Relaxed structures: Ca2IrAgC

In Ca2IrAgC, every Ag atom was replaced by Cu, Zn or Cd. Each began in the structure of Ca2IrAgC, and the atoms and the lattice relaxed within its symmetry.

Ca2IrAgC (P4/mmm), relaxed in SOGGA (VASP):
{"group": "P4/mmm", "cell": {"a": 5.053, "c": 3.819}, "sites": [["Ag", "1c", 0.5, 0.5, 0], ["C", "1b", 0, 0, 0.5], ["Ca", "2e", 0, 0.5, 0.5], ["Ir", "1a", 0, 0, 0]]}

Ca2IrAgC (P4/mmm), relaxed in SCAN (VASP):
{"group": "P4/mmm", "cell": {"a": 5.124, "c": 3.796}, "sites": [["Ag", "1c", 0.5, 0.5, 0], ["C", "1b", 0, 0, 0.5], ["Ca", "2e", 0, 0.5, 0.5], ["Ir", "1a", 0, 0, 0]]}

Ca2IrAgC (P4/mmm), relaxed in HSEsol (our DFT code):
{"group": "P4/mmm", "cell": {"a": 5.106, "c": 3.798}, "sites": [["Ag", "1c", 0.5, 0.5, 0], ["C", "1b", 0, 0, 0.5], ["Ca", "2e", 0, 0.5, 0.5], ["Ir", "1a", 0, 0, 0]]}

Ca2IrAgC (P4/mmm), relaxed in vdW-DF-cx (SIESTA):
{"group": "P4/mmm", "cell": {"a": 5.053, "c": 3.828}, "sites": [["Ag", "1c", 0.5, 0.5, 0], ["C", "1b", 0, 0, 0.5], ["Ca", "2e", 0, 0.5, 0.5], ["Ir", "1a", 0, 0, 0]]}

Ca2IrCuC (P4/mmm), unstable to distortion according to a learned potential, relaxed in PBEsol (our DFT code):
{"group": "P4/mmm", "cell": {"a": 5.011, "c": 3.8}, "sites": [["C", "1b", 0, 0, 0.5], ["Ca", "2e", 0, 0.5, 0.5], ["Cu", "1c", 0.5, 0.5, 0], ["Ir", "1a", 0, 0, 0]]}

Ca2IrCuC (P4/mmm), unstable to distortion according to a learned potential, relaxed in SOGGA (VASP):
{"group": "P4/mmm", "cell": {"a": 4.999, "c": 3.804}, "sites": [["C", "1b", 0, 0, 0.5], ["Ca", "2e", 0, 0.5, 0.5], ["Cu", "1c", 0.5, 0.5, 0], ["Ir", "1a", 0, 0, 0]]}

Ca2IrCuC (P4/mmm), unstable to distortion according to a learned potential, relaxed in HSE06 (our DFT code):
{"group": "P4/mmm", "cell": {"a": 5.117, "c": 3.804}, "sites": [["C", "1b", 0, 0, 0.5], ["Ca", "2e", 0, 0.5, 0.5], ["Cu", "1c", 0.5, 0.5, 0], ["Ir", "1a", 0, 0, 0]]}

Ca2IrCuC (P4/mmm), unstable to distortion according to a learned potential, relaxed in HSEsol (our DFT code):
{"group": "P4/mmm", "cell": {"a": 5.052, "c": 3.786}, "sites": [["C", "1b", 0, 0, 0.5], ["Ca", "2e", 0, 0.5, 0.5], ["Cu", "1c", 0.5, 0.5, 0], ["Ir", "1a", 0, 0, 0]]}

Ca2IrCuC (P4/mmm), unstable to distortion according to a learned potential, relaxed in vdW-DF-cx (SIESTA):
{"group": "P4/mmm", "cell": {"a": 4.994, "c": 3.817}, "sites": [["C", "1b", 0, 0, 0.5], ["Ca", "2e", 0, 0.5, 0.5], ["Cu", "1c", 0.5, 0.5, 0], ["Ir", "1a", 0, 0, 0]]}

Ca2IrZnC (P4/mmm), unstable to distortion according to a learned potential, relaxed in SOGGA (VASP):
{"group": "P4/mmm", "cell": {"a": 5.012, "c": 3.832}, "sites": [["C", "1b", 0, 0, 0.5], ["Ca", "2e", 0, 0.5, 0.5], ["Ir", "1a", 0, 0, 0], ["Zn", "1c", 0.5, 0.5, 0]]}

Ca2IrZnC (P4/mmm), unstable to distortion according to a learned potential, relaxed in HSE06 (our DFT code):
{"group": "P4/mmm", "cell": {"a": 5.122, "c": 3.825}, "sites": [["C", "1b", 0, 0, 0.5], ["Ca", "2e", 0, 0.5, 0.5], ["Ir", "1a", 0, 0, 0], ["Zn", "1c", 0.5, 0.5, 0]]}

Ca2IrZnC (P4/mmm), unstable to distortion according to a learned potential, relaxed in HSEsol (our DFT code):
{"group": "P4/mmm", "cell": {"a": 5.06, "c": 3.806}, "sites": [["C", "1b", 0, 0, 0.5], ["Ca", "2e", 0, 0.5, 0.5], ["Ir", "1a", 0, 0, 0], ["Zn", "1c", 0.5, 0.5, 0]]}

Ca2IrZnC (P4/mmm), unstable to distortion according to a learned potential, relaxed in vdW-DF-cx (SIESTA):
{"group": "P4/mmm", "cell": {"a": 4.976, "c": 3.848}, "sites": [["C", "1b", 0, 0, 0.5], ["Ca", "2e", 0, 0.5, 0.5], ["Ir", "1a", 0, 0, 0], ["Zn", "1c", 0.5, 0.5, 0]]}

Ca2IrCdC (P4/mmm), unstable to distortion according to a learned potential, relaxed in PBEsol (our DFT code):
{"group": "P4/mmm", "cell": {"a": 5.089, "c": 3.847}, "sites": [["C", "1b", 0, 0, 0.5], ["Ca", "2e", 0, 0.5, 0.5], ["Cd", "1c", 0.5, 0.5, 0], ["Ir", "1a", 0, 0, 0]]}

Ca2IrCdC (P4/mmm), unstable to distortion according to a learned potential, relaxed in SOGGA (VASP):
{"group": "P4/mmm", "cell": {"a": 5.075, "c": 3.851}, "sites": [["C", "1b", 0, 0, 0.5], ["Ca", "2e", 0, 0.5, 0.5], ["Cd", "1c", 0.5, 0.5, 0], ["Ir", "1a", 0, 0, 0]]}

Ca2IrCdC (P4/mmm), unstable to distortion according to a learned potential, relaxed in SCAN (VASP):
{"group": "P4/mmm", "cell": {"a": 5.15, "c": 3.826}, "sites": [["C", "1b", 0, 0, 0.5], ["Ca", "2e", 0, 0.5, 0.5], ["Cd", "1c", 0.5, 0.5, 0], ["Ir", "1a", 0, 0, 0]]}

Ca2IrCdC (P4/mmm), unstable to distortion according to a learned potential, relaxed in HSE06 (our DFT code):
{"group": "P4/mmm", "cell": {"a": 5.188, "c": 3.842}, "sites": [["C", "1b", 0, 0, 0.5], ["Ca", "2e", 0, 0.5, 0.5], ["Cd", "1c", 0.5, 0.5, 0], ["Ir", "1a", 0, 0, 0]]}

Ca2IrCdC (P4/mmm), unstable to distortion according to a learned potential, relaxed in HSEsol (our DFT code):
{"group": "P4/mmm", "cell": {"a": 5.122, "c": 3.823}, "sites": [["C", "1b", 0, 0, 0.5], ["Ca", "2e", 0, 0.5, 0.5], ["Cd", "1c", 0.5, 0.5, 0], ["Ir", "1a", 0, 0, 0]]}

Ca2IrCdC (P4/mmm), unstable to distortion according to a learned potential, relaxed in vdW-DF-cx (SIESTA):
{"group": "P4/mmm", "cell": {"a": 5.045, "c": 3.866}, "sites": [["C", "1b", 0, 0, 0.5], ["Ca", "2e", 0, 0.5, 0.5], ["Cd", "1c", 0.5, 0.5, 0], ["Ir", "1a", 0, 0, 0]]}

Ca2IrCdC (P4/mmm), held on the lattice of Ca2IrAgC, relaxed in r2SCAN (our DFT code):
{"group": "P4/mmm", "cell": {"a": 5.137, "c": 3.822}, "sites": [["C", "1b", 0, 0, 0.5], ["Ca", "2e", 0, 0.5, 0.5], ["Cd", "1c", 0.5, 0.5, 0], ["Ir", "1a", 0, 0, 0]]}

Ca2IrCdC (P4/mmm), held on the lattice of Ca2IrAgC, relaxed in PBEsol (our DFT code):
{"group": "P4/mmm", "cell": {"a": 5.069, "c": 3.814}, "sites": [["C", "1b", 0, 0, 0.5], ["Ca", "2e", 0, 0.5, 0.5], ["Cd", "1c", 0.5, 0.5, 0], ["Ir", "1a", 0, 0, 0]]}

Ca2IrCdC (P4/mmm), held on the lattice of Ca2IrAgC, relaxed in SOGGA (VASP):
{"group": "P4/mmm", "cell": {"a": 5.054, "c": 3.819}, "sites": [["C", "1b", 0, 0, 0.5], ["Ca", "2e", 0, 0.5, 0.5], ["Cd", "1c", 0.5, 0.5, 0], ["Ir", "1a", 0, 0, 0]]}

Ca2IrCdC (P4/mmm), held on the lattice of Ca2IrAgC, relaxed in HSE06 (our DFT code):
{"group": "P4/mmm", "cell": {"a": 5.175, "c": 3.816}, "sites": [["C", "1b", 0, 0, 0.5], ["Ca", "2e", 0, 0.5, 0.5], ["Cd", "1c", 0.5, 0.5, 0], ["Ir", "1a", 0, 0, 0]]}

Ca2IrCdC (P4/mmm), held on the lattice of Ca2IrAgC, relaxed in HSEsol (our DFT code):
{"group": "P4/mmm", "cell": {"a": 5.105, "c": 3.798}, "sites": [["C", "1b", 0, 0, 0.5], ["Ca", "2e", 0, 0.5, 0.5], ["Cd", "1c", 0.5, 0.5, 0], ["Ir", "1a", 0, 0, 0]]}

Ca2IrCdC (P4/mmm), held on the lattice of Ca2IrAgC, relaxed in vdW-DF-cx (SIESTA):
{"group": "P4/mmm", "cell": {"a": 5.053, "c": 3.828}, "sites": [["C", "1b", 0, 0, 0.5], ["Ca", "2e", 0, 0.5, 0.5], ["Cd", "1c", 0.5, 0.5, 0], ["Ir", "1a", 0, 0, 0]]}
